Crystal record: Mn2Ni3Zn (P4/mmm)

This crystal was derived from Fe2Ni3Zn (P4/mmm; itself made from NiFe by substitution) by replacing Fe by Mn.

Structure relaxed by PBEsol in a DFT program. Relaxed separately: the machine-learned potential MACE-MPA-0.

Computing times, on virtual CPUs of a shared Intel Xeon (Granite Rapids) server
Method | k-points | One run
PBEsol | 12×12×2 | 99 s on 6 CPUs
MACE-MPA-0 | n/a | under 1 s on 1 CPU
One run is the wall time to compute the 12-atom cell from scratch, at fixed geometry with those k-points, plus any analysis of its bands, orbitals and charges, which differs between methods.

The cell's proportions changed by 38% as it relaxed. The density of states is a broadened average over interpolated bands, and can be 20% or more from the value at the Fermi level itself. The formation energy's elemental references include antiferromagnetic fcc Mn. Bulk Mn2Ni3Zn was computed with parallel spins. At its relaxed geometry under PBEsol, the lower of two antiparallel starts ends within 15 meV per magnetic atom, so the true order is left open.

The crystal is tetragonal (P4/mmm). Its primitive cell in extended XYZ format, in Å:
12
Lattice="2.8593 0 0 0 2.8593 0 0 0 17.1462" pbc="T T T"
Mn 0 0 4.237
Mn 0 0 7.127
Mn 0 0 10.019
Mn 0 0 12.91
Ni 1.43 1.43 0
Ni 1.43 1.43 2.845
Ni 1.43 1.43 5.676
Ni 1.43 1.43 8.573
Ni 1.43 1.43 11.47
Ni 1.43 1.43 14.301
Zn 0 0 15.731
Zn 0 0 1.415

Property | PBEsol | MACE-MPA-0
Formation energy (eV/atom) | −0.056 | −0.129
Spin moment per atom (μB) | 1.44 | n/a
Volume per atom (Å³) | 11.68 | 12.42
Bulk modulus (GPa) | n/a | 150
Density of states within 0.4 eV of E_F (states/eV per atom) | 0.70 | n/a

It has no band gap in PBEsol, and the states at the Fermi level are mainly Ni d and Mn d.

At 0 K, MACE-MPA-0 finds no imaginary vibration in a supercell of 48 atoms.